Monoclinic RbAu3S2 from first principles

This crystal was derived from KAu3S2 (C2/m; itself made from KCu3S2 by substitution) by replacing K by Rb.

Method
GPAW relaxed the cell in PBE, with GPAW's PBE PAW data sets, plane waves to 550 eV, Gaussian smearing of 0.02 eV. That geometry also served for the hybrid HSE06@PBE (GPAW). A copy was also relaxed with the machine-learned potential PET-MAD-S 1.6.

Computing times, on virtual CPUs of a shared server
Method | k-points | One run
PBE (GPAW) | 6×6×3 | 4.7 min on 8 CPUs
HSE06@PBE (GPAW) | 3×3×2 | 6.7 min on 4 CPUs
PET-MAD-S 1.6 | n/a | 1.1 s on 1 CPU
One run is the wall time to compute the 12-atom cell from scratch, at fixed geometry with those k-points, plus any analysis of its bands, orbitals and charges, which differs between methods.

A machine-learned potential finds that this structure, once disturbed, distorts and gains at least 17 meV per atom. The formation energy's elemental references include the S8 molecule.

Structure
The crystal is monoclinic (C2/m). Its primitive cell in extended XYZ format, in Å:
12
Lattice="4.4837 0 0 -2.2419 -10.2903 -0.2566 0 3.7773 -7.7018" pbc="T T T"
S 0 -6.962 -5.534
S 0 -2.308 -6.033
S 2.242 -4.205 -1.925
S 2.242 0.449 -2.424
Rb 2.242 -7.422 -0.825
Rb 0 0.909 -7.133
Au 0 -4.635 -5.701
Au 2.242 -7.072 -4.808
Au 2.242 -1.878 -2.257
Au 0 -4.455 -2.663
Au 2.242 -2.058 -5.296
Au 0 0.559 -3.151

Properties
Method | Band gap (eV) | Formation energy (eV/atom) | Volume per atom (Å³) | Harmonic-mean electron mass (m_e)
PBE | 1.28 | −0.326 | 29.97 | 0.369
HSE06@PBE | 2.09 | n/a | n/a | n/a
PET-MAD-S 1.6 | n/a | −0.412 | 28.45 | n/a

In PBE the gap is indirect; the valence edge is mainly Au d, S p and Au s. Local-orbital vdW-DF-cx in the program SIESTA has no result, as its relaxation didn't settle in 14 steps.

Stability
At 0 K, PET-MAD-S 1.6 finds a vibration that is very soft or unstable.